Relaxed structures: Nb3WMo4

In Nb3WMo4, one W atom in 4 was replaced by Ti, V or Bi. All runs used one cell of 32 atoms, in which the atoms and the lattice relaxed.

Ti substituting for W in Nb3WMo4 (P4/mmm), 1 in 4, relaxed in r2SCAN:
{"group": "I4/mmm", "cell": {"a": 6.407, "c": 25.622}, "sites": [["Mo", "16m", 0.2489, 0.2489, 0.4392], ["Mo", "16m", 0.2499, 0.2499, 0.1868], ["Nb", "4d", 0, 0.5, 0.25], ["Nb", "4e", 0, 0, 0.1239], ["Nb", "4e", 0, 0, 0.25], ["Nb", "4e", 0, 0, 0.3762], ["Nb", "8g", 0, 0.5, 0.1243], ["Ti", "2a", 0, 0, 0], ["W", "2b", 0, 0, 0.5], ["W", "4c", 0, 0.5, 0]]}

Ti substituting for W in Nb3WMo4 (P4/mmm), 1 in 4, relaxed in PBEsol:
{"group": "I4/mmm", "cell": {"a": 6.358, "c": 25.452}, "sites": [["Mo", "16m", 0.2493, 0.2493, 0.4391], ["Mo", "16m", 0.2499, 0.2499, 0.1869], ["Nb", "4d", 0, 0.5, 0.25], ["Nb", "4e", 0, 0, 0.124], ["Nb", "4e", 0, 0, 0.2501], ["Nb", "4e", 0, 0, 0.3761], ["Nb", "8g", 0, 0.5, 0.1243], ["Ti", "2a", 0, 0, 0], ["W", "2b", 0, 0, 0.5], ["W", "4c", 0, 0.5, 0]]}

Ti substituting for W in Nb3WMo4 (P4/mmm), 1 in 4, relaxed in HSE06:
{"group": "I4/mmm", "cell": {"a": 6.38, "c": 25.496}, "sites": [["Mo", "16m", 0.2488, 0.2488, 0.4392], ["Mo", "16m", 0.2499, 0.2499, 0.1869], ["Nb", "4d", 0, 0.5, 0.25], ["Nb", "4e", 0, 0, 0.1239], ["Nb", "4e", 0, 0, 0.25], ["Nb", "4e", 0, 0, 0.3761], ["Nb", "8g", 0, 0.5, 0.1244], ["Ti", "2a", 0, 0, 0], ["W", "2b", 0, 0, 0.5], ["W", "4c", 0, 0.5, 0]]}

V substituting for W in Nb3WMo4 (P4/mmm), 1 in 4, relaxed in r2SCAN:
{"group": "I4/mmm", "cell": {"a": 6.395, "c": 25.614}, "sites": [["Mo", "16m", 0.249, 0.249, 0.0602], ["Mo", "16m", 0.25, 0.25, 0.1866], ["Nb", "4d", 0, 0.5, 0.25], ["Nb", "4e", 0, 0, 0.1237], ["Nb", "4e", 0, 0, 0.25], ["Nb", "4e", 0, 0, 0.3762], ["Nb", "8g", 0, 0.5, 0.124], ["V", "2a", 0, 0, 0], ["W", "2b", 0, 0, 0.5], ["W", "4c", 0, 0.5, 0]]}

V substituting for W in Nb3WMo4 (P4/mmm), 1 in 4, relaxed in PBEsol:
{"group": "I4/mmm", "cell": {"a": 6.346, "c": 25.447}, "sites": [["Mo", "16m", 0.2488, 0.2488, 0.0603], ["Mo", "16m", 0.25, 0.25, 0.1867], ["Nb", "4d", 0, 0.5, 0.25], ["Nb", "4e", 0, 0, 0.1238], ["Nb", "4e", 0, 0, 0.25], ["Nb", "4e", 0, 0, 0.3761], ["Nb", "8g", 0, 0.5, 0.1241], ["V", "2a", 0, 0, 0], ["W", "2b", 0, 0, 0.5], ["W", "4c", 0, 0.5, 0]]}

V substituting for W in Nb3WMo4 (P4/mmm), 1 in 4, relaxed in HSE06:
{"group": "I4/mmm", "cell": {"a": 6.368, "c": 25.485}, "sites": [["Mo", "16m", 0.2488, 0.2488, 0.0601], ["Mo", "16m", 0.25, 0.25, 0.3134], ["Nb", "4d", 0, 0.5, 0.25], ["Nb", "4e", 0, 0, 0.1239], ["Nb", "4e", 0, 0, 0.25], ["Nb", "4e", 0, 0, 0.376], ["Nb", "8g", 0, 0.5, 0.1241], ["V", "2a", 0, 0, 0], ["W", "2b", 0, 0, 0.5], ["W", "4c", 0, 0.5, 0]]}

Bi substituting for W in Nb3WMo4 (P4/mmm), 1 in 4, relaxed in r2SCAN:
{"group": "I4/mmm", "cell": {"a": 6.45, "c": 25.669}, "sites": [["Bi", "2a", 0, 0, 0], ["Mo", "16m", 0.2426, 0.2426, 0.4379], ["Mo", "16m", 0.2495, 0.2495, 0.1871], ["Nb", "4d", 0, 0.5, 0.25], ["Nb", "4e", 0, 0, 0.1231], ["Nb", "4e", 0, 0, 0.2485], ["Nb", "4e", 0, 0, 0.3739], ["Nb", "8g", 0, 0.5, 0.1251], ["W", "2b", 0, 0, 0.5], ["W", "4c", 0, 0.5, 0]]}

Bi substituting for W in Nb3WMo4 (P4/mmm), 1 in 4, relaxed in PBEsol:
{"group": "I4/mmm", "cell": {"a": 6.402, "c": 25.494}, "sites": [["Bi", "2a", 0, 0, 0], ["Mo", "16m", 0.2427, 0.2427, 0.4376], ["Mo", "16m", 0.2496, 0.2496, 0.1871], ["Nb", "4d", 0, 0.5, 0.25], ["Nb", "4e", 0, 0, 0.1234], ["Nb", "4e", 0, 0, 0.2487], ["Nb", "4e", 0, 0, 0.3738], ["Nb", "8g", 0, 0.5, 0.1251], ["W", "2b", 0, 0, 0.5], ["W", "4c", 0, 0.5, 0]]}

Bi substituting for W in Nb3WMo4 (P4/mmm), 1 in 4, relaxed in HSE06:
{"group": "I4/mmm", "cell": {"a": 6.42, "c": 25.552}, "sites": [["Bi", "2a", 0, 0, 0], ["Mo", "16m", 0.2428, 0.2428, 0.438], ["Mo", "16m", 0.2495, 0.2495, 0.1871], ["Nb", "4d", 0, 0.5, 0.25], ["Nb", "4e", 0, 0, 0.1227], ["Nb", "4e", 0, 0, 0.2482], ["Nb", "4e", 0, 0, 0.3738], ["Nb", "8g", 0, 0.5, 0.1252], ["W", "2b", 0, 0, 0.5], ["W", "4c", 0, 0.5, 0]]}
